Sc4AgAuHgAl (C2/m)

This crystal was derived from Sc4Ag2ZnAl (R-3m) by replacing Zn by Hg, then replacing 50% of the Ag by Au in an ordered pattern.

We optimised the atoms and lattice with plane-wave r2SCAN in our DFT code, keeping the symmetry. For comparison we relaxed it with the hybrid HSE06 (our DFT code), PBEsol (our DFT code) and the machine-learned potential PET-MAD-S 1.6.

Computing times, on virtual CPUs of a shared AMD EPYC server
Method | k-points | One run
r2SCAN (our DFT code) | 7×4×7 | 96 s on 2 CPUs
r2SCAN (VASP) | 7×4×7 | not given
PBEsol (our DFT code) | 7×4×7 | 72 s on 2 CPUs
OFR2 (VASP) | 7×4×7 | not given
r2SCAN+D3(BJ) (our DFT code) | 7×4×7 | 1.7 min on 2 CPUs
HSE12 (our DFT code) | 7×4×7 | 85 s on 16 CPUs
HSE06 (our DFT code) | 7×4×7 | 65 s on 16 CPUs
PET-MAD-S 1.6 | n/a | under 1 s on 1 CPU
One run is the wall time to compute the 16-atom cell from scratch, at fixed geometry with those k-points, plus any analysis of its bands, orbitals and charges, which differs between methods.

HSE06 tends to make a metal's bands too wide and its moments too large, so a GGA is often nearer to measurement. The density of states is a broadened average over interpolated bands, and can be 20% or more from the value at the Fermi level itself.

Method | Formation energy (eV/atom) | Volume per atom (Å³) | Bulk modulus (GPa) | Density of states within 0.4 eV of E_F (states/eV per atom)
r2SCAN | −0.544 | 20.14 | n/a | 0.72
HSE06 | −0.552 | 20.28 | n/a | 0.52
PBEsol | −0.533 | 19.62 | n/a | 0.86
PET-MAD-S 1.6 | −0.534 | 20.18 | 83 | n/a

It has no band gap in r2SCAN, and the states at the Fermi level are mainly Sc d. It has none in HSE12 or HSE06 either.

At 0 K, PBEsol finds no imaginary vibration at the zone centre. Its r2SCAN energy of mixing from Sc4Ag2HgAl and Sc4Au2HgAl in the R-3m structure is −3 meV/atom.

The crystal is monoclinic, C2/m (No. 12), with a = 16.269 Å, b = 4.826 Å, c = 8.336 Å, β = 100.0°. Its sites are Al 2b (0, 1/2, 0), 2c (0, 0, 1/2); Sc 4i (0.0656, 0, 0.188), 4i (0.4373, 0, 0.312), 4i (0.1859, 0, 0.574), 4i (0.6865, 0, 0.051); Hg 4i (0.2463, 0, 0.261); Au 4i (0.1056, 0, 0.871); Ag 4i (0.6205, 0, 0.370).